Relaxed structures: KB3H8

In KB3H8, one B atom in 12 (4-fold site) was replaced by C, Al or Ga. All runs used one cell of 48 atoms, in which the atoms and the lattice relaxed.

KB3H8 (P21/m), relaxed in HSE06 (VASP):
{"group": "P2_1/m", "cell": {"a": 5.294, "b": 8.152, "c": 5.724, "beta": 92.72}, "sites": [["B", "2e", 0.3716, 0.75, 0.0538], ["B", "4f", 0.2134, 0.6402, 0.2703], ["H", "2e", 0.2832, 0.75, 0.8559], ["H", "2e", 0.4005, 0.25, 0.9286], ["H", "4f", 0.0019, 0.5873, 0.2371], ["H", "4f", 0.3266, 0.5888, 0.4433], ["H", "4f", 0.3281, 0.5776, 0.104], ["K", "2e", 0.2321, 0.25, 0.3985]]}

KB3H8 (P21/m), relaxed in r2SCAN (VASP):
{"group": "P2_1/m", "cell": {"a": 5.186, "b": 8.015, "c": 5.594, "beta": 93.91}, "sites": [["B", "2e", 0.3766, 0.75, 0.0539], ["B", "4f", 0.2098, 0.638, 0.2692], ["H", "2e", 0.2889, 0.75, 0.849], ["H", "2e", 0.3908, 0.25, 0.921], ["H", "4f", 0.0058, 0.0842, 0.773], ["H", "4f", 0.3208, 0.5872, 0.4513], ["H", "4f", 0.332, 0.5734, 0.1053], ["K", "2e", 0.226, 0.25, 0.3931]]}

C substituting for B (4-fold site) in KB3H8 (P21/m), 1 in 12, spin-polarized, relaxed in HSE06 (VASP):
48
Lattice="-4.9767 -0.1109 -6.3846 5.4137 -0.1159 -5.9586 0.0063 -8.0676 -0.1579" pbc="T T T"
H 0.514 -4.914 -10.954
H 0.525 -7.584 -10.906
B 1.649 -7.143 -10.891
B 1.637 -5.358 -10.894
H 2.362 -7.583 -10.02
H 2.319 -4.924 -9.998
K 1.692 -2.19 -9.949
K -0.893 -6.187 -8.968
H -1.294 -3.462 -9.01
H -1.265 -0.829 -9.001
H 3.084 -3.604 -7.986
B -0.737 -3.046 -8.019
B -0.719 -1.256 -8.011
H 3.254 -0.774 -7.902
H 0.367 -3.491 -7.831
H 0.392 -0.834 -7.814
H -3.638 -6.122 -7.353
B 4.072 -1.369 -7.226
H -1.385 -3.553 -7.064
H -1.37 -0.745 -7.06
H 1.52 -6.2 -6.913
H -2.847 -2.139 -6.912
B -1.645 -2.148 -6.79
H -1.858 -6.146 -6.361
B -3.06 -6.132 -6.295
H -3.28 -7.53 -5.983
H -3.238 -4.737 -5.959
B 2.022 -6.163 -5.816
H 3.228 -6.178 -5.802
H 2.565 -2.194 -5.825
C 3.601 -1.842 -5.785
H -1.251 -2.151 -5.655
H 1.792 -4.762 -5.563
H 1.779 -7.557 -5.468
H 4.205 -2.659 -5.377
H 3.656 -1 -5.081
H 0.094 -7.448 -4.56
H 0.136 -4.778 -4.602
B 1.219 -7.015 -4.478
B 1.25 -5.228 -4.522
H 1.928 -4.779 -3.625
H 1.858 -7.42 -3.533
H -1.112 -2.597 -3.417
K 1.453 -2.052 -3.305
K -1.223 -6.167 -2.512
B -1.256 -2.999 -2.285
H -0.301 -3.55 -1.786
H -0.197 -0.856 -1.401

C substituting for B (4-fold site) in KB3H8 (P21/m), 1 in 12, spin-polarized, relaxed in PBEsol (VASP):
48
Lattice="-4.6334 -0.1066 -5.9881 5.3348 -0.1186 -5.8166 0.0152 -7.9307 -0.1522" pbc="T T T"
H 0.68 -7.458 -10.682
H 0.68 -4.787 -10.698
H 2.437 -7.484 -9.613
K 1.788 -2.156 -9.64
H 2.385 -4.824 -9.542
K -0.569 -6.07 -8.588
H -0.991 -3.416 -8.597
H -0.959 -0.783 -8.627
H 3.266 -0.765 -7.725
H 3.071 -3.672 -7.622
B -0.429 -2.98 -7.605
B -0.413 -1.199 -7.619
H 0.683 -3.429 -7.407
H 0.702 -0.76 -7.415
H -3.156 -5.948 -7.123
B 4.035 -1.385 -6.995
H 1.641 -6.104 -6.74
H -1.078 -0.665 -6.674
H -1.074 -3.488 -6.632
H -2.558 -2.072 -6.517
B -1.344 -2.074 -6.396
B -2.687 -5.99 -6
H -1.472 -6.01 -5.955
H -2.942 -7.4 -5.747
H -2.879 -4.59 -5.659
H 2.396 -2.14 -5.7
B 2.077 -6.067 -5.602
C 3.455 -1.842 -5.589
H 3.293 -6.089 -5.532
H 1.831 -4.658 -5.386
H 1.797 -7.461 -5.286
H -0.963 -2.058 -5.243
H 3.989 -2.699 -5.136
H 3.512 -0.991 -4.873
B -3.526 -6.9 -4.732
B -3.536 -5.124 -4.707
H 0.143 -4.66 -4.462
H 0.083 -7.34 -4.428
B 1.214 -6.905 -4.301
B 1.259 -5.129 -4.346
H 1.919 -4.673 -3.426
H 1.826 -7.324 -3.331
H -1.056 -2.663 -3.223
K 1.415 -2.036 -3.179
K -1.069 -6.093 -2.31
B -1.191 -3.039 -2.069
H -0.214 -3.556 -1.549
H -0.132 -0.883 -1.241

C substituting for B (4-fold site) in KB3H8 (P21/m), 1 in 12, spin-polarized, relaxed in r2SCAN (VASP):
48
Lattice="-4.6615 -0.1076 -6.0575 5.362 -0.1263 -5.88 0.0206 -7.9803 -0.1585" pbc="T T T"
H 0.707 -7.51 -10.779
H 0.695 -4.85 -10.801
K 1.79 -2.176 -9.778
H 2.463 -7.521 -9.745
H 2.405 -4.877 -9.686
K -0.574 -6.11 -8.68
H -0.977 -3.421 -8.682
H -0.93 -0.807 -8.715
H 3.302 -0.79 -7.759
H 3.114 -3.676 -7.709
B -0.422 -3.002 -7.692
B -0.402 -1.206 -7.705
H 0.685 -3.437 -7.506
H 0.708 -0.781 -7.501
H -3.211 -6.005 -7.18
B 4.064 -1.394 -7.03
H 1.609 -6.147 -6.797
H -1.075 -0.673 -6.782
H -1.065 -3.504 -6.732
H -2.536 -2.088 -6.598
B -1.334 -2.087 -6.479
B -2.718 -6.036 -6.08
H -1.516 -6.049 -6.056
H -2.96 -7.447 -5.799
B 2.062 -6.112 -5.679
H -2.918 -4.634 -5.729
H 2.431 -2.142 -5.739
H 3.266 -6.142 -5.619
C 3.48 -1.851 -5.624
H 1.83 -4.702 -5.44
H 1.777 -7.509 -5.342
H -0.942 -2.064 -5.344
H 4.002 -2.708 -5.183
H 3.533 -1.019 -4.905
B -3.534 -6.95 -4.791
B -3.549 -5.161 -4.773
H 0.083 -7.377 -4.464
H 0.145 -4.707 -4.521
B 1.21 -6.955 -4.363
B 1.254 -5.164 -4.413
H 1.907 -4.723 -3.496
H 1.826 -7.357 -3.403
H -1.055 -2.691 -3.247
K 1.435 -2.044 -3.23
K -1.078 -6.129 -2.334
B -1.184 -3.05 -2.102
H -0.215 -3.555 -1.584
H -0.14 -0.896 -1.216

Al substituting for B (4-fold site) in KB3H8 (P21/m), 1 in 12, relaxed in HSE06 (VASP):
48
Lattice="-4.925 0 -6.2745 5.6428 0 -6.0885 0 -8.0259 0" pbc="T T T"
H 0.555 -7.348 -10.606
H 0.555 -4.691 -10.606
B 1.678 -6.913 -10.54
B 1.678 -5.126 -10.54
H 2.341 -7.341 -9.623
H 2.341 -4.697 -9.623
K 1.751 -2.006 -9.548
K -0.849 -6.019 -8.557
H -1.726 -3.345 -8.498
H -1.726 -0.667 -8.498
H 0.166 -3.344 -7.735
B -0.956 -2.898 -7.684
B -0.956 -1.115 -7.684
H 0.166 -0.669 -7.735
H 1.593 -6.019 -7.183
H 4.383 -3.59 -6.956
H 4.383 -0.423 -6.956
H -3.699 -6.019 -6.869
H -1.377 -3.399 -6.603
H -1.377 -0.614 -6.603
H 2.281 -2.006 -6.458
H 3.408 -6.019 -6.269
B -1.558 -2.006 -6.268
Al 3.864 -2.006 -6.289
B 2.209 -6.019 -6.148
H -2.752 -2.006 -6.106
H 2.012 -7.413 -5.821
B -3.191 -6.019 -5.776
H -1.983 -6.019 -5.777
H 2.012 -4.626 -5.821
H -3.426 -7.421 -5.473
H -3.426 -4.618 -5.473
H -0.91 -2.006 -5.254
B 1.559 -6.911 -4.754
B 1.559 -5.128 -4.754
H 4.412 -2.006 -4.801
H 0.435 -7.355 -4.743
H 0.435 -4.684 -4.743
H 2.3 -7.356 -3.91
H 2.3 -4.683 -3.91
K 1.442 -2.006 -3.817
K -1.035 -6.019 -2.838
H -1.418 -3.32 -2.778
H -1.418 -0.693 -2.778
H 0.362 -3.35 -1.82
B -0.768 -2.928 -1.833
B -0.768 -1.085 -1.833
H 0.362 -0.663 -1.82

Al substituting for B (4-fold site) in KB3H8 (P21/m), 1 in 12, relaxed in PBEsol (VASP):
48
Lattice="-4.6856 0 -6.0914 5.4303 0 -5.9592 0 -7.8577 0" pbc="T T T"
H 0.511 -7.231 -10.41
H 0.511 -4.556 -10.41
B 1.638 -6.781 -10.305
B 1.638 -5.005 -10.305
H 2.286 -7.219 -9.368
H 2.286 -4.567 -9.368
K 1.697 -1.964 -9.295
K -0.746 -5.893 -8.296
H -1.655 -3.314 -8.293
H -1.655 -0.614 -8.293
H 0.215 -3.303 -7.426
B -0.919 -2.85 -7.442
B -0.919 -1.079 -7.442
H 0.215 -0.626 -7.426
H 1.769 -5.893 -7.122
H -3.428 -5.893 -6.769
H 4.208 -3.565 -6.773
H 4.208 -0.363 -6.773
H -1.391 -3.36 -6.372
H 2.06 -1.964 -6.398
H -1.391 -0.569 -6.372
B -1.606 -1.964 -6.066
Al 3.646 -1.964 -6.133
B 2.293 -5.893 -6.024
H 3.509 -5.893 -6.043
H -2.819 -1.964 -5.99
H 2.057 -7.294 -5.731
H 2.057 -4.493 -5.731
B -2.971 -5.893 -5.64
H -1.752 -5.893 -5.592
H -3.23 -7.299 -5.365
H -3.23 -4.488 -5.365
H -1.037 -1.964 -4.99
H 0.411 -7.229 -4.748
B 1.543 -6.781 -4.683
B 1.543 -5.006 -4.683
H 0.411 -4.558 -4.748
H 4.101 -1.964 -4.598
H 2.235 -7.24 -3.792
H 2.235 -4.547 -3.792
K 1.343 -1.964 -3.746
K -0.927 -5.893 -2.749
H -1.298 -3.271 -2.737
H -1.298 -0.658 -2.737
B -0.69 -2.881 -1.751
B -0.69 -1.048 -1.751
H 0.448 -3.311 -1.687
H 0.448 -0.618 -1.687

Al substituting for B (4-fold site) in KB3H8 (P21/m), 1 in 12, relaxed in r2SCAN (VASP):
48
Lattice="-4.7153 0 -6.1385 5.4621 0 -6.0032 0 -7.9358 0" pbc="T T T"
H 0.484 -7.281 -10.453
H 0.484 -4.623 -10.453
B 1.607 -6.847 -10.37
B 1.607 -5.056 -10.37
H 2.254 -7.27 -9.44
H 2.254 -4.634 -9.44
K 1.725 -1.984 -9.361
H -1.633 -3.319 -8.354
H -1.633 -0.649 -8.354
K -0.769 -5.952 -8.311
H 0.211 -3.322 -7.481
B -0.913 -2.877 -7.495
B -0.913 -1.091 -7.495
H 0.211 -0.646 -7.481
H 1.749 -5.952 -7.14
H -3.511 -5.952 -6.785
H 4.283 -3.567 -6.843
H 4.283 -0.4 -6.843
H 2.166 -1.984 -6.456
H -1.4 -3.382 -6.443
H -1.4 -0.586 -6.443
Al 3.735 -1.984 -6.206
B 2.287 -5.952 -6.063
H 3.49 -5.952 -6.091
B -1.601 -1.984 -6.114
H -2.802 -1.984 -6.025
H 2.06 -7.352 -5.748
B -3.044 -5.952 -5.672
H 2.06 -4.551 -5.748
H -1.838 -5.952 -5.629
H -3.302 -7.36 -5.379
H -3.302 -4.544 -5.379
H -1.016 -1.984 -5.062
H 0.413 -7.285 -4.776
H 0.413 -4.618 -4.776
B 1.537 -6.845 -4.716
B 1.537 -5.058 -4.716
H 4.184 -1.984 -4.688
H 2.219 -7.285 -3.822
H 2.219 -4.619 -3.822
K 1.376 -1.984 -3.825
K -0.949 -5.952 -2.756
H -1.273 -3.292 -2.755
H -1.273 -0.676 -2.755
B -0.653 -2.907 -1.787
B -0.653 -1.06 -1.787
H 0.474 -3.333 -1.745
H 0.474 -0.634 -1.745

Ga substituting for B (4-fold site) in KB3H8 (P21/m), 1 in 12, relaxed in HSE06 (VASP):
48
Lattice="-4.9309 0 -6.2521 5.6264 0 -6.0531 0 -8.0605 0" pbc="T T T"
H 0.559 -7.375 -10.613
H 0.559 -4.715 -10.613
B 1.682 -6.939 -10.548
B 1.682 -5.152 -10.548
H 2.347 -7.369 -9.635
H 2.347 -4.722 -9.635
K 1.815 -2.015 -9.612
K -0.826 -6.045 -8.555
H -1.608 -3.353 -8.53
H -1.608 -0.677 -8.53
H 0.273 -3.351 -7.741
B -0.851 -2.907 -7.702
B -0.851 -1.123 -7.702
H 0.273 -0.679 -7.741
H 1.572 -6.045 -7.079
H -3.687 -6.045 -6.913
H 4.204 -3.639 -6.941
H 4.204 -0.391 -6.941
H -1.282 -3.408 -6.626
H -1.282 -0.622 -6.626
H 2.166 -2.015 -6.393
B -1.478 -2.015 -6.298
H -2.676 -2.015 -6.168
Ga 3.711 -2.015 -6.226
H 3.361 -6.045 -6.121
B 2.161 -6.045 -6.029
B -3.174 -6.045 -5.822
H -1.968 -6.045 -5.826
H 1.952 -7.438 -5.71
H 1.952 -4.652 -5.71
H -3.408 -7.445 -5.518
H -3.408 -4.645 -5.518
H -0.854 -2.015 -5.268
H 4.331 -2.015 -4.806
H 0.362 -7.38 -4.651
H 0.362 -4.711 -4.651
B 1.486 -6.937 -4.649
B 1.486 -5.154 -4.649
H 2.214 -7.381 -3.793
H 2.214 -4.71 -3.793
K 1.414 -2.015 -3.667
H -1.415 -3.309 -2.793
H -1.415 -0.722 -2.793
K -1.063 -6.045 -2.706
B -0.853 -2.944 -1.785
B -0.853 -1.087 -1.785
H 0.281 -3.343 -1.682
H 0.281 -0.687 -1.682

Ga substituting for B (4-fold site) in KB3H8 (P21/m), 1 in 12, relaxed in PBEsol (VASP):
48
Lattice="-4.7414 0 -5.9542 5.5089 0 -5.8418 0 -7.8985 0" pbc="T T T"
H 0.607 -7.262 -10.282
H 0.607 -4.585 -10.282
B 1.731 -6.812 -10.146
B 1.731 -5.035 -10.146
K 1.812 -1.975 -9.251
H 2.352 -7.248 -9.191
H 2.352 -4.6 -9.191
H -1.466 -3.318 -8.275
H -1.466 -0.632 -8.275
K -0.689 -5.924 -8.208
B -0.769 -2.861 -7.387
B -0.769 -1.088 -7.387
H 0.362 -3.313 -7.332
H 0.362 -0.636 -7.332
H 1.848 -5.924 -6.887
H -3.367 -5.924 -6.719
H 4.072 -3.61 -6.645
H 4.072 -0.339 -6.645
H -1.279 -3.373 -6.336
H -1.279 -0.576 -6.336
H 2.004 -1.975 -6.244
H -2.732 -1.975 -6.028
B -1.515 -1.975 -6.044
Ga 3.538 -1.975 -5.974
B 2.29 -5.924 -5.752
H 3.505 -5.924 -5.683
B -2.929 -5.924 -5.582
H 2.039 -7.329 -5.473
H -1.712 -5.924 -5.513
H 2.039 -4.519 -5.473
H -3.186 -7.329 -5.308
H -3.186 -4.518 -5.308
H -0.997 -1.975 -4.942
H 0.31 -7.259 -4.631
H 0.31 -4.589 -4.631
B 1.433 -6.812 -4.478
B 1.433 -5.036 -4.478
H 4.067 -1.975 -4.516
H 2.043 -7.253 -3.52
H 2.043 -4.595 -3.52
K 1.326 -1.975 -3.52
H -1.303 -3.262 -2.712
H -1.303 -0.688 -2.712
K -0.959 -5.924 -2.553
B -0.807 -2.897 -1.657
B -0.807 -1.052 -1.657
H 0.326 -3.305 -1.473
H 0.326 -0.644 -1.473

Ga substituting for B (4-fold site) in KB3H8 (P21/m), 1 in 12, relaxed in r2SCAN (VASP):
48
Lattice="-4.7588 0 -6.0463 5.5104 0 -5.9172 0 -7.964 0" pbc="T T T"
H 0.566 -7.306 -10.372
H 0.566 -4.64 -10.372
B 1.687 -6.869 -10.27
B 1.687 -5.077 -10.27
H 2.319 -7.29 -9.329
H 2.319 -4.656 -9.329
K 1.833 -1.991 -9.35
K -0.733 -5.973 -8.273
H -1.512 -3.326 -8.347
H -1.512 -0.656 -8.347
H 0.322 -3.33 -7.462
B -0.801 -2.884 -7.48
B -0.801 -1.098 -7.48
H 0.322 -0.652 -7.462
H 1.785 -5.973 -6.962
H -3.464 -5.973 -6.765
H 4.138 -3.62 -6.755
H 4.138 -0.361 -6.755
H -1.289 -3.39 -6.43
H -1.289 -0.592 -6.43
H 2.087 -1.991 -6.329
H -2.709 -1.991 -6.05
B -1.506 -1.991 -6.11
Ga 3.617 -1.991 -6.076
B 2.257 -5.973 -5.853
H 3.461 -5.973 -5.81
B -3 -5.973 -5.651
H -1.795 -5.973 -5.603
H 2.016 -7.379 -5.549
H 2.016 -4.567 -5.549
H -3.251 -7.381 -5.355
H -3.251 -4.565 -5.355
H -0.944 -1.991 -5.047
H 0.304 -7.304 -4.689
H 0.304 -4.642 -4.689
B 1.422 -6.868 -4.561
B 1.422 -5.078 -4.561
H 4.149 -1.991 -4.626
H 2.037 -7.292 -3.613
H 2.037 -4.654 -3.613
K 1.35 -1.991 -3.631
H -1.267 -3.277 -2.74
H -1.267 -0.705 -2.74
K -0.97 -5.973 -2.587
B -0.755 -2.924 -1.701
B -0.755 -1.058 -1.701
H 0.373 -3.321 -1.546
H 0.373 -0.661 -1.546
